Relaxed structures from a DFT study of Er on Si's site in Si2ON2 (Cmc21)

They can include metastable forms and reference structures, such as a clean host or a free molecule. Learned potentials proposed many of the starting structures, and made any amorphous part.

A periodic cell (ErN64O32Si63, charge -1), relaxed in r2SCAN:
160
Lattice="-8.8846 0 9.712 8.8846 0 9.712 -8.8846 11.0019 0" pbc="T T T"
N -6.307 7.471 0.736
Si -3.012 1.929 2.448
Si -1.579 4.651 2.41
Si -6 7.397 2.423
Si -7.307 10.128 2.416
O -4.427 7.085 2.708
O -8.91 9.911 2.719
N 1.985 0.674 3.136
N -2.023 0.7 3.164
N -2.532 3.433 3.166
N -6.935 6.163 3.182
N -6.402 8.886 3.207
Si -1.589 0.837 4.821
Si 1.573 0.808 4.806
Si -6.003 3.575 4.813
Si -2.87 3.592 4.845
Si -1.562 6.334 4.843
Si -7.307 6.3 4.858
Si -6.017 9.05 4.862
Si -11.761 9.084 4.85
O -0.005 1.122 5.029
O -4.439 3.939 5.082
O -8.877 6.64 5.107
O -4.446 9.39 5.12
N -6.319 2.051 5.516
N 2.469 2.048 5.604
N -2.465 2.094 5.601
N -6.949 4.783 5.611
N -1.942 4.83 5.599
N -6.379 7.536 5.617
N -2.493 7.568 5.608
N -10.855 10.339 5.604
N -6.946 10.305 5.593
Si -5.966 1.894 7.196
Si -2.821 1.939 7.273
Si 2.83 1.898 7.272
Si -7.319 4.618 7.291
Si -1.559 4.686 7.269
Si 1.576 4.664 7.273
Si -11.746 7.42 7.281
Si -6.022 7.39 7.286
Si -2.872 7.42 7.282
Si -10.468 10.175 7.275
Si -7.327 10.154 7.263
Si -1.583 10.187 7.312
O 4.405 1.59 7.493
O -4.39 1.656 7.493
O -8.902 4.305 7.534
O 0.006 4.372 7.507
O -4.444 7.087 7.533
O -8.899 9.825 7.496
N -6.883 0.631 7.732
N -1.931 0.681 8.041
N 1.917 0.655 8.035
N -2.417 3.422 8.04
N 2.447 3.395 8.032
N -6.95 6.143 8.033
N -10.823 6.177 8.041
N -1.939 6.185 8.037
N 1.969 6.152 8.03
N -11.385 8.931 8.036
N -6.409 8.908 8.023
N -2.514 8.929 8.04
N -6.399 3.37 8.058
Si -1.594 0.837 9.722
Si 1.557 0.815 9.71
Er -7.542 1.043 9.69
Si -5.863 3.634 9.713
Si -2.809 3.622 9.699
Si 2.8 3.584 9.704
Si 5.862 3.607 9.711
Si -10.476 6.301 9.719
Si -7.321 6.292 9.706
Si -1.542 6.349 9.707
Si 1.573 6.314 9.697
Si -14.926 9.027 9.701
Si -11.77 9.074 9.708
Si -6.044 9.059 9.695
Si -2.895 9.068 9.711
Si 7.023 0.913 9.776
O -4.33 4.172 9.796
O 4.325 4.109 9.894
O 0.018 6.744 9.912
O -13.341 9.369 9.926
O -4.472 9.376 9.941
O -0.015 1.158 9.973
O -8.896 6.59 9.966
O -9.402 1.601 10.254
N 5.898 2.047 10.446
N 1.805 4.776 10.447
N -6.404 7.547 10.44
N -6.966 10.302 10.449
N -2.532 2.09 10.479
N 2.511 2.051 10.46
N -10.881 4.786 10.461
N -6.903 4.805 10.463
N -1.844 4.825 10.471
N -11.375 7.567 10.472
N -2.494 7.567 10.466
N -15.887 10.13 10.495
N -10.857 10.329 10.472
N -2.018 10.334 10.472
N -5.978 2.202 10.554
Si -7.297 4.637 12.13
Si 1.539 4.671 12.137
Si -11.749 7.422 12.146
Si -6.015 7.391 12.106
Si -2.87 7.427 12.138
Si -7.332 10.143 12.125
Si -10.451 10.167 12.139
Si -1.595 10.201 12.135
Si -5.886 1.938 12.186
Si -2.837 1.926 12.175
Si 2.811 1.908 12.153
Si -1.561 4.687 12.158
O -8.894 9.758 12.349
O -8.885 4.33 12.352
O -4.441 7.066 12.355
O -0.012 4.347 12.484
O -4.356 1.557 12.611
O 4.344 1.574 12.575
N -6.363 8.908 12.841
N -1.857 0.694 12.892
N 1.856 0.668 12.866
N -6.372 3.429 12.933
N 2.486 3.444 12.858
N -2.505 3.457 12.899
N -10.808 6.178 12.882
N -6.947 6.163 12.875
N -1.939 6.197 12.9
N -11.395 8.942 12.901
N -2.513 8.938 12.889
Si -7.306 6.306 14.549
Si -6.015 9.031 14.517
Si -1.544 0.83 14.583
Si 1.573 0.795 14.568
Si -6.02 3.564 14.589
Si -2.876 3.58 14.575
Si -1.567 6.329 14.575
Si -11.755 9.085 14.578
O -8.874 6.653 14.807
O -4.454 9.389 14.801
O 0.016 1.169 14.871
O -4.446 3.884 14.855
N -7.021 10.214 15.207
N -2.488 2.07 15.322
N -6.947 4.805 15.319
N -1.954 4.823 15.333
N -6.353 7.524 15.29
N -2.483 7.579 15.323
N -10.826 10.326 15.336
Si -7.304 10.123 16.913
Si -2.908 1.925 16.984
Si -1.591 4.654 17.011
Si -6 7.394 16.973
O -4.426 7.07 17.218
O -8.892 9.873 17.267
N -6.398 8.883 17.718
N -2.019 0.683 17.775
N -2.563 3.436 17.759

A periodic cell (ErN32O16Si31, charge +3), relaxed in HSE06:
80
Lattice="8.8846 -5.5009 0 -8.8846 -5.5009 0 0 -5.5009 -9.712" pbc="T T T"
Si -2.833 -12.927 -9.676
Si -1.606 -10.167 -9.697
O 4.411 -12.553 -9.615
O -4.394 -12.51 -9.566
Si 7.221 -10.164 -9.605
Si 1.517 -10.047 -9.611
O -0.139 -15.189 -9.493
O -0.037 -9.737 -9.543
N -1.89 -11.691 -8.942
N 6.848 -11.68 -8.925
N 1.946 -11.581 -8.92
N -2.552 -8.942 -8.943
N 6.23 -8.946 -8.92
N 2.446 -8.783 -8.9
N -6.057 -10.247 -8.84
N -6.537 -11.385 -8.721
Si -1.524 -11.852 -7.26
Si 1.602 -11.875 -7.252
Si -2.836 -9.117 -7.253
Si -1.614 -6.337 -7.276
Si -5.985 -9.296 -7.19
Si 2.851 -9.061 -7.225
Si 5.974 -9.072 -7.233
O -0.019 -6.704 -7.205
Si 1.524 -6.326 -7.127
O 0.04 -12.222 -7.044
O -4.402 -9.525 -6.992
O 4.406 -9.397 -6.965
N -6.348 -7.692 -6.629
N -2.499 -13.059 -6.514
N -1.834 -10.314 -6.51
N 1.919 -10.334 -6.513
N 6.939 -10.324 -6.511
N -2.498 -7.595 -6.513
N 2.481 -7.56 -6.468
N 1.848 -4.842 -6.389
Si -6.015 -7.508 -4.908
Si -2.88 -7.449 -4.853
Si -1.511 -10.178 -4.828
Si 1.633 -10.206 -4.818
Si 2.928 -7.42 -4.821
Si 6.027 -7.395 -4.845
Si -1.614 -4.67 -4.836
Si 1.504 -4.676 -4.753
O -4.458 -7.202 -4.613
O 4.468 -7.014 -4.571
O -0.052 -4.396 -4.458
O 0.06 -9.815 -4.401
N 1.93 -11.782 -4.188
N -1.901 -11.682 -4.09
N -2.446 -8.936 -4.072
N 2.603 -8.946 -4.11
N 6.367 -8.916 -4.096
N -2 -6.184 -4.088
N 1.934 -6.203 -4.077
N -6.407 -8.973 -4.04
Si 1.549 -6.352 -2.47
Si -7.276 -6.346 -2.487
Si 2.993 -9.174 -2.44
Si -2.874 -9.097 -2.428
Si -1.638 -6.309 -2.435
Si 7.343 -6.348 -2.426
Si -2.815 -3.559 -2.423
Si 2.913 -3.599 -2.396
O 0.03 -12.091 -2.178
O -0.02 -6.712 -2.195
O -4.419 -9.414 -2.131
O 4.525 -9.353 -2.078
N 1.97 -10.341 -1.868
N -1.904 -10.309 -1.659
Er 0.196 -9.057 -1.712
N 2.378 -7.651 -1.671
N 6.443 -7.569 -1.654
N -1.929 -4.827 -1.664
N -6.432 -7.616 -1.647
N -2.388 -7.633 -1.633
N 2.176 -5.003 -1.502
Si 2.97 -6.674 -0.401
Si -2.865 -1.937 -0.004
Si 2.95 -1.862 -0.038

A periodic cell (ErN32O16Si31, charge +2, net moment 1 μB), relaxed in HSE06:
80
Lattice="8.8846 -5.5009 0 -8.8846 -5.5009 0 0 -5.5009 -9.712" pbc="T T T"
O -4.347 -12.783 -9.6
Si 2.894 -12.817 -9.605
Si 1.525 -10.154 -9.646
Si 2.858 -7.506 -9.619
O 4.478 -12.352 -9.494
O -0.07 -9.814 -9.504
Er -4.693 -10.416 -9.391
N 7.12 -11.716 -9.071
N -2.18 -14.493 -9.013
N -2.059 -11.656 -8.967
N -2.641 -8.949 -9.012
N 2.724 -14.317 -8.894
N 1.907 -11.629 -8.865
N 2.425 -8.948 -8.857
N -6.497 -11.639 -8.81
Si 6.082 -9.137 -7.358
Si -1.599 -11.843 -7.286
Si -2.858 -9.051 -7.268
Si -1.467 -6.328 -7.342
Si 1.704 -6.277 -7.283
Si 1.554 -11.788 -7.2
O 4.486 -9.413 -7.21
Si 2.881 -9.076 -7.201
Si -6.074 -8.992 -7.229
O 0.103 -6.623 -7.171
O -4.441 -9.491 -7.104
O -0.031 -12.126 -7.036
N -2.537 -13.111 -6.58
N 6.974 -10.355 -6.558
N -1.955 -10.32 -6.569
N -2.47 -7.541 -6.582
N -6.94 -10.265 -6.461
N 2.456 -13.023 -6.42
N 1.974 -10.31 -6.399
N 2.486 -7.584 -6.422
Si -1.629 -10.216 -4.884
Si 5.904 -7.49 -4.912
Si -2.894 -7.418 -4.898
Si -1.614 -4.689 -4.867
Si 1.515 -10.155 -4.755
Si -6.046 -7.365 -4.757
Si 2.781 -7.393 -4.761
Si 1.515 -4.613 -4.811
O -0.074 -9.905 -4.565
O -4.454 -7.063 -4.607
O -0.07 -4.286 -4.574
O 4.37 -7.139 -4.549
N -2.024 -11.755 -4.194
N -2.581 -8.964 -4.18
N 6.201 -9.024 -4.12
N -1.942 -6.212 -4.128
N -6.462 -8.867 -4.024
N 1.895 -6.115 -4.032
N 1.923 -11.628 -3.931
N 2.344 -8.879 -3.942
Si -2.923 -9.107 -2.51
Si 7.156 -6.442 -2.534
Si -1.607 -6.336 -2.461
Si 1.531 -6.228 -2.364
Si -3.083 -3.641 -2.448
Si 2.824 -3.528 -2.374
Si 2.597 -8.975 -2.27
Si -7.533 -6.437 -2.343
O -4.483 -9.317 -2.164
O 8.697 -6.847 -2.197
O -0.047 -6.487 -2.108
O -4.722 -4.037 -1.929
N -2.041 -10.412 -1.797
N -2.407 -7.657 -1.729
N 6.198 -7.63 -1.736
N -2.182 -4.883 -1.654
N 1.33 -10.243 -1.567
N -6.468 -7.525 -1.573
N 2.421 -7.468 -1.566
N 1.932 -4.756 -1.593
O 0.368 -9.826 -0.739
Si 7.452 -4.759 -0.227
Si -2.728 -7.542 -0.067
Si -1.606 -4.665 -0.04
Si -2.9 -1.852 -0.047

A periodic cell (ErN32O16Si31, charge -1), relaxed in HSE06:
80
Lattice="8.8846 -5.5009 0 -8.8846 -5.5009 0 0 -5.5009 -9.712" pbc="T T T"
Si -3.037 -12.882 -9.704
O 4.557 -12.372 -9.651
Si -1.567 -10.191 -9.685
Si -2.796 -7.388 -9.71
O -4.58 -12.423 -9.561
Si 7.046 -10.047 -9.624
O 0.02 -9.928 -9.439
O -0.512 -14.814 -9.185
N 1.98 -11.748 -8.971
N 2.574 -9.031 -8.983
N 5.907 -8.936 -8.951
N -2.017 -11.693 -8.944
N 6.971 -11.639 -8.929
N -2.476 -8.91 -8.934
N -5.949 -8.85 -8.899
N 1.744 -6.409 -8.948
Si -1.553 -11.852 -7.292
Si 1.592 -11.9 -7.301
Si -5.853 -9.095 -7.266
Si 2.829 -9.121 -7.283
Si 1.556 -6.373 -7.3
Si -1.568 -6.274 -7.256
Si -2.798 -9.076 -7.243
Si 5.884 -9.051 -7.24
O 0.011 -12.237 -7.098
O -0.019 -6.567 -6.898
O -4.322 -9.453 -6.834
O 4.363 -9.414 -6.83
N 1.892 -10.367 -6.561
N -6.865 -10.348 -6.585
N 2.546 -13.109 -6.533
N -2.516 -13.05 -6.519
N -1.829 -10.314 -6.528
N 6.869 -10.282 -6.523
N 2.47 -7.608 -6.541
N -2.472 -7.548 -6.516
Si 1.608 -10.222 -4.868
Si -6.003 -7.492 -4.877
Si 2.903 -7.453 -4.898
Si -1.564 -4.659 -4.87
Si 1.598 -4.733 -4.912
Si -1.511 -10.155 -4.843
Si -2.86 -7.413 -4.847
Si 6.044 -7.39 -4.839
O 0.025 -4.4 -4.683
O 0.054 -9.836 -4.565
O -4.438 -7.146 -4.587
O 4.466 -7.081 -4.619
N 1.889 -11.793 -4.21
N 2.6 -8.976 -4.189
N -1.925 -11.646 -4.076
N -6.378 -9.004 -4.13
N -2.441 -8.91 -4.088
N 6.475 -8.886 -4.088
N -1.97 -6.151 -4.083
N 1.953 -6.238 -4.118
Si 2.97 -9.126 -2.518
Si -7.267 -6.381 -2.519
Si 2.848 -3.648 -2.453
Si -2.889 -9.07 -2.432
Si 1.575 -6.411 -2.441
Si -1.582 -6.345 -2.413
Si 7.344 -6.279 -2.397
Si -2.767 -3.554 -2.421
O 0.032 -12.053 -2.171
O -4.454 -9.433 -2.24
O 4.547 -9.327 -2.218
O -0.011 -6.722 -2.216
N 2.097 -10.407 -1.967
N -6.453 -7.668 -1.706
N 2.486 -7.665 -1.665
N -2.553 -7.558 -1.653
N 1.945 -4.902 -1.684
N -1.897 -4.826 -1.653
N -2 -10.302 -1.624
N 6.521 -7.579 -1.646
Er 1.333 -9.947 -0.036
Si 3.027 -7.403 -0.01
Si 1.6 -4.744 -0.001
Si 2.77 -1.964 -0.017

A periodic cell (ErN32O16Si31, net moment 1 μB), relaxed in HSE06:
80
Lattice="8.8846 -5.5009 0 -8.8846 -5.5009 0 0 -5.5009 -9.712" pbc="T T T"
Si -3.026 -12.869 -9.685
Si -1.571 -10.197 -9.678
Si 7.017 -10.115 -9.553
O -4.582 -12.402 -9.523
O 0.014 -9.92 -9.439
N 1.99 -11.729 -8.98
N 2.506 -8.967 -8.989
N 1.822 -6.237 -9.013
O -0.498 -15.141 -8.917
N -2.004 -11.697 -8.93
N 6.818 -11.682 -8.892
N -6.115 -8.88 -8.921
N -2.492 -8.94 -8.926
N 5.956 -8.912 -8.934
Si 1.594 -11.884 -7.307
Si -1.55 -11.848 -7.273
Si -5.909 -9.093 -7.291
Si 2.817 -9.091 -7.29
Si -1.614 -6.295 -7.259
Si 1.541 -6.316 -7.285
Si -2.82 -9.09 -7.234
Si 5.898 -9.046 -7.216
O 0.017 -12.224 -7.105
O -0.029 -6.618 -7.07
O -4.365 -9.448 -6.904
O 4.354 -9.385 -6.867
N -6.88 -10.342 -6.561
N 1.889 -10.344 -6.578
N 2.47 -7.563 -6.568
N -2.494 -13.052 -6.497
N 2.547 -13.099 -6.549
N -1.856 -10.322 -6.501
N 6.845 -10.309 -6.498
N -2.465 -7.578 -6.484
Si 1.61 -10.217 -4.884
Si -6.003 -7.495 -4.892
Si 2.926 -7.443 -4.912
Si -1.565 -4.67 -4.86
Si 1.601 -4.738 -4.89
Si -1.504 -10.146 -4.823
Si -2.866 -7.423 -4.825
Si 6.071 -7.378 -4.817
O 0.027 -4.431 -4.674
O 0.065 -9.808 -4.558
O -4.445 -7.147 -4.578
O 4.485 -7.068 -4.621
N 1.868 -11.802 -4.234
N 2.63 -8.981 -4.216
N -6.365 -9.011 -4.133
N -2.442 -8.915 -4.055
N 6.514 -8.875 -4.085
N 1.956 -6.255 -4.114
N -1.976 -6.157 -4.07
N -1.89 -11.639 -4.038
Si 3.05 -9.141 -2.558
Si -7.205 -6.372 -2.536
Si 2.861 -3.684 -2.463
Si -2.885 -9.068 -2.399
Si 1.547 -6.436 -2.449
Si -1.6 -6.345 -2.405
Si 7.398 -6.245 -2.36
Si -2.694 -3.522 -2.42
O -4.447 -9.462 -2.205
O 4.612 -9.18 -2.215
O -0.033 -6.763 -2.195
O 0.104 -11.893 -2.091
N 2.331 -10.487 -1.963
N -6.459 -7.7 -1.722
N 2.385 -7.744 -1.657
N 1.944 -4.93 -1.693
N -1.949 -10.264 -1.574
N 6.626 -7.573 -1.621
N -2.574 -7.546 -1.635
N -1.89 -4.827 -1.647
Er 1.156 -9.651 -0.378
Si 2.812 -1.966 -0.075
Si 2.986 -7.43 -0.021
O 4.517 -6.968 -0.038
Si 1.583 -4.736 -0.016
Si -2.825 -1.941 -0.01

A periodic cell (ErN32O16Si31, charge +1, net moment 2 μB), relaxed in HSE06:
80
Lattice="8.8846 -5.5009 0 -8.8846 -5.5009 0 0 -5.5009 -9.712" pbc="T T T"
Si 2.845 -12.859 -9.693
O 4.422 -12.389 -9.666
Er -4.949 -10.405 -9.707
Si 1.492 -10.198 -9.697
Si 2.779 -7.543 -9.671
O -4.452 -12.688 -9.548
O -0.089 -9.819 -9.475
O -0.048 -15.312 -9.358
N 6.925 -11.725 -8.964
N -2.719 -8.983 -9.005
N -2.474 -14.454 -8.936
N 2.738 -14.314 -8.899
N -6.709 -11.685 -8.927
N -2.061 -11.67 -8.948
N 1.859 -11.683 -8.931
N 2.437 -9.011 -8.916
Si 1.592 -6.271 -7.356
Si -1.616 -11.836 -7.272
Si 1.528 -11.82 -7.253
Si -2.921 -9.082 -7.254
Si 5.989 -9.098 -7.263
Si -1.558 -6.337 -7.296
Si 2.827 -9.078 -7.241
Si -6.068 -9.017 -7.25
O 4.414 -9.4 -7.066
O 0.014 -6.646 -7.122
O -0.05 -12.147 -7.046
O -4.479 -9.49 -7.001
N -2.539 -13.077 -6.524
N 2.448 -13.036 -6.468
N -6.98 -10.283 -6.524
N -1.959 -10.313 -6.539
N 1.917 -10.323 -6.483
N 6.908 -10.344 -6.525
N -2.509 -7.577 -6.541
N 2.463 -7.553 -6.525
Si -1.58 -10.178 -4.859
Si -2.896 -7.436 -4.863
Si 2.831 -7.375 -4.875
Si 5.971 -7.413 -4.855
Si -1.609 -4.683 -4.861
Si 1.519 -4.657 -4.865
Si 1.557 -10.171 -4.819
Si -6.042 -7.42 -4.814
O -0.016 -9.859 -4.579
O -4.462 -7.122 -4.599
O 4.409 -7.073 -4.595
O -0.053 -4.336 -4.589
N -1.953 -11.693 -4.107
N -6.442 -8.929 -4.083
N -2.519 -8.946 -4.112
N 2.48 -8.894 -4.11
N 6.324 -8.944 -4.111
N -1.988 -6.188 -4.105
N 1.898 -6.16 -4.096
N 1.953 -11.669 -4.038
Si 2.818 -8.966 -2.459
Si -2.914 -9.112 -2.448
Si -7.313 -6.358 -2.372
Si -1.626 -6.349 -2.443
Si 1.507 -6.305 -2.434
Si 7.309 -6.312 -2.437
Si -2.866 -3.55 -2.444
Si 2.827 -3.614 -2.425
O -4.482 -9.423 -2.2
O -0.062 -6.605 -2.175
O -0.001 -12.045 -2.133
O 4.415 -9.301 -2.067
N 2.246 -10.409 -1.704
N -2.006 -10.34 -1.665
N -2.511 -7.609 -1.687
N 6.442 -7.589 -1.678
N 2.401 -7.544 -1.659
N -2.086 -4.864 -1.653
N 1.886 -4.823 -1.652
N -6.44 -7.63 -1.64
Si -2.844 -7.496 -0.021
Si -1.636 -4.673 -0.004
Si 7.279 -4.718 0
Si -2.933 -1.879 -0.04

A periodic cell (ErN32O16Si31, net moment 1 μB), relaxed in HSE06:
80
Lattice="8.8846 -5.5009 0 -8.8846 -5.5009 0 0 -5.5009 -9.712" pbc="T T T"
Si -3.044 -12.869 -9.695
O 4.552 -12.437 -9.675
Si -1.552 -10.196 -9.672
Si -2.783 -7.398 -9.702
O -4.592 -12.404 -9.586
Si 7.019 -10.036 -9.593
O 0.034 -9.933 -9.428
O -0.532 -14.819 -9.128
N 1.987 -11.758 -8.984
N 2.574 -9.032 -8.987
N 1.739 -6.386 -8.97
N -2.021 -11.69 -8.93
N 6.939 -11.63 -8.917
N -6.027 -8.888 -8.928
N -2.456 -8.913 -8.927
N 5.886 -8.92 -8.935
Si -1.559 -11.851 -7.279
Si 1.583 -11.915 -7.316
Si -5.872 -9.12 -7.29
Si 2.831 -9.124 -7.287
Si 1.536 -6.371 -7.315
Si -2.8 -9.076 -7.241
Si 5.874 -9.043 -7.221
Si -1.584 -6.272 -7.249
O 0.005 -12.239 -7.096
O -4.333 -9.457 -6.881
O -0.032 -6.569 -6.915
O 4.354 -9.41 -6.806
N 2.544 -13.124 -6.557
N -6.87 -10.362 -6.585
N 1.893 -10.378 -6.577
N 2.452 -7.611 -6.552
N -2.523 -13.043 -6.5
N -1.839 -10.313 -6.514
N 6.859 -10.28 -6.512
N -2.479 -7.549 -6.508
Si 1.589 -10.235 -4.901
Si -5.994 -7.506 -4.907
Si 2.891 -7.449 -4.916
Si -1.561 -4.659 -4.866
Si 1.593 -4.735 -4.919
Si -1.52 -10.145 -4.835
Si -2.864 -7.406 -4.842
Si 6.045 -7.388 -4.821
O 0.026 -4.399 -4.677
O -4.447 -7.135 -4.588
O 4.455 -7.119 -4.593
O 0.054 -9.838 -4.549
N 1.867 -11.812 -4.237
N 2.58 -8.99 -4.184
N -1.928 -11.636 -4.053
N -6.379 -9.005 -4.136
N -2.443 -8.901 -4.077
N 6.496 -8.879 -4.076
N 1.952 -6.242 -4.125
N -1.973 -6.147 -4.075
Si 3.072 -9.058 -2.561
Si -7.263 -6.459 -2.567
Si 1.564 -6.411 -2.455
Si 2.858 -3.668 -2.466
Si -2.891 -9.047 -2.422
Si -1.576 -6.346 -2.409
Si 7.339 -6.232 -2.376
Si -2.699 -3.544 -2.408
O -4.454 -9.423 -2.233
O 4.599 -9.318 -2.188
O -0.008 -6.749 -2.212
O 0.07 -11.851 -2.126
N 2.268 -10.466 -1.996
N -6.464 -7.676 -1.708
N 2.479 -7.687 -1.684
N 1.949 -4.909 -1.692
N -2.014 -10.273 -1.599
N 6.586 -7.571 -1.631
N -2.556 -7.543 -1.642
N -1.864 -4.825 -1.645
Er 1.24 -9.957 -0.083
Si 3.014 -7.43 -0.012
Si 1.605 -4.752 -0.005
Si 2.768 -1.966 -0.002

A periodic cell (ErN32O16Si31, charge +3), relaxed in DD-RSH-CAM:
80
Lattice="8.8846 -5.5009 0 -8.8846 -5.5009 0 0 -5.5009 -9.712" pbc="T T T"
Si -2.851 -12.93 -9.676
O 4.446 -12.543 -9.689
Si -1.61 -10.179 -9.695
O -4.414 -12.561 -9.601
Si 7.193 -10.163 -9.607
Si 1.522 -10.073 -9.603
O -0.033 -9.83 -9.553
O -0.182 -15.199 -9.521
N -1.943 -11.683 -8.929
N 6.836 -11.674 -8.91
N 1.994 -11.586 -8.913
N -2.515 -8.927 -8.939
N 6.232 -8.938 -8.909
N 2.417 -8.791 -8.886
N -6.046 -10.291 -8.807
N -6.528 -11.413 -8.691
Si 1.608 -11.879 -7.258
Si -1.531 -11.84 -7.262
Si -2.824 -9.099 -7.255
Si -1.614 -6.32 -7.268
Si -5.972 -9.301 -7.177
Si 2.843 -9.061 -7.216
Si 5.969 -9.057 -7.228
O -0.019 -6.619 -7.206
O 0.039 -12.156 -7.096
Si 1.526 -6.324 -7.11
O -4.394 -9.454 -7.032
O 4.4 -9.326 -6.979
N -6.392 -7.714 -6.609
N -2.466 -13.062 -6.502
N 1.96 -10.358 -6.503
N -1.868 -10.318 -6.5
N 6.9 -10.324 -6.5
N -2.46 -7.597 -6.501
N 2.43 -7.583 -6.446
N 1.916 -4.869 -6.358
Si -6.024 -7.522 -4.896
Si -2.877 -7.456 -4.851
Si -1.514 -10.183 -4.829
Si 1.635 -10.218 -4.82
Si 2.919 -7.436 -4.817
Si 6.034 -7.405 -4.843
Si -1.617 -4.681 -4.836
O -4.459 -7.277 -4.657
Si 1.513 -4.696 -4.742
O 4.467 -7.089 -4.612
O -0.048 -4.473 -4.509
O 0.06 -9.87 -4.446
N 1.968 -11.775 -4.166
N -1.94 -11.669 -4.079
N -2.415 -8.926 -4.059
N 2.566 -8.944 -4.096
N 6.418 -8.906 -4.084
N -2.036 -6.178 -4.072
N 1.966 -6.203 -4.053
N -6.45 -8.968 -4.016
Si 1.547 -6.357 -2.459
Si -7.265 -6.322 -2.475
Si 3.001 -9.155 -2.444
Si -2.883 -9.082 -2.428
Si -1.636 -6.309 -2.43
Si 7.335 -6.327 -2.426
Si 2.894 -3.586 -2.384
Si -2.793 -3.55 -2.423
O 0.03 -11.965 -2.213
O -4.433 -9.337 -2.167
O -0.021 -6.706 -2.216
O 4.536 -9.274 -2.133
N 2.009 -10.331 -1.861
N -1.951 -10.307 -1.653
Er 0.197 -9.087 -1.726
N 2.367 -7.646 -1.661
N -1.952 -4.836 -1.655
N -6.482 -7.62 -1.624
N -2.368 -7.636 -1.621
N 6.509 -7.581 -1.643
N 2.186 -5.009 -1.492
Si 2.993 -6.681 -0.408
Si -2.839 -1.932 -0.011
Si 2.932 -1.881 -0.025

A periodic cell (ErN32O16Si31, charge +2, net moment 1 μB), relaxed in DD-RSH-CAM:
80
Lattice="8.8846 -5.5009 0 -8.8846 -5.5009 0 0 -5.5009 -9.712" pbc="T T T"
Si 2.843 -12.861 -9.66
Si 1.532 -10.178 -9.672
Si 2.808 -7.501 -9.65
O -4.417 -12.698 -9.649
O 4.443 -12.488 -9.609
Er -4.839 -10.378 -9.505
O -0.061 -9.888 -9.497
N -2.644 -9.01 -8.976
N -2.48 -14.46 -8.912
N 2.674 -14.309 -8.872
N -2.067 -11.685 -8.925
N 6.894 -11.744 -8.948
N 1.929 -11.643 -8.895
N 2.427 -8.958 -8.889
N -6.566 -11.658 -8.83
Si -1.594 -11.845 -7.254
Si -1.547 -6.329 -7.264
Si 1.637 -6.249 -7.313
Si 1.552 -11.796 -7.234
Si -2.884 -9.091 -7.234
Si 5.968 -9.091 -7.213
Si -6.082 -8.99 -7.227
Si 2.804 -9.045 -7.214
O 0.027 -6.534 -7.204
O -0.029 -12.106 -7.081
O -4.462 -9.464 -7.109
O 4.399 -9.324 -7.069
N -2.502 -13.093 -6.498
N 6.87 -10.356 -6.506
N -6.943 -10.268 -6.475
N -1.974 -10.34 -6.514
N 1.938 -10.31 -6.454
N -2.464 -7.592 -6.525
N 2.403 -7.557 -6.459
N 2.445 -13.024 -6.44
Si -2.885 -7.442 -4.856
Si -1.579 -10.211 -4.845
Si 1.56 -10.166 -4.794
Si -6.039 -7.404 -4.791
Si 2.808 -7.376 -4.827
Si 5.945 -7.443 -4.841
Si -1.62 -4.693 -4.837
Si 1.519 -4.637 -4.828
O -0.022 -9.935 -4.581
O -4.448 -7.178 -4.624
O 4.392 -7.129 -4.61
O -0.067 -4.37 -4.615
N -2.007 -11.711 -4.097
N -2.495 -8.954 -4.115
N 6.288 -8.976 -4.082
N 2.445 -8.881 -4.059
N -1.988 -6.2 -4.087
N 1.927 -6.125 -4.055
N 1.993 -11.642 -4.008
N -6.483 -8.887 -4.043
Si -2.932 -9.075 -2.482
Si 7.257 -6.394 -2.451
Si 2.757 -8.958 -2.407
Si -7.388 -6.359 -2.388
Si -1.591 -6.352 -2.435
Si 1.544 -6.258 -2.398
Si -2.951 -3.618 -2.423
Si 2.811 -3.546 -2.397
O -0.07 -12.126 -2.206
O -4.488 -9.29 -2.205
O -0.031 -6.499 -2.167
O 4.325 -9.41 -2.005
N -2.121 -10.398 -1.681
N 1.773 -10.252 -1.702
N -2.411 -7.65 -1.672
N 6.379 -7.647 -1.67
N -6.475 -7.566 -1.603
N 2.429 -7.502 -1.629
N -2.13 -4.902 -1.624
N 1.945 -4.789 -1.612
O 0.819 -9.836 -0.919
Si -2.827 -7.484 -0.038
Si 6.83 -4.808 -0.042
Si -1.597 -4.711 -0.003
Si -2.933 -1.967 -0.026
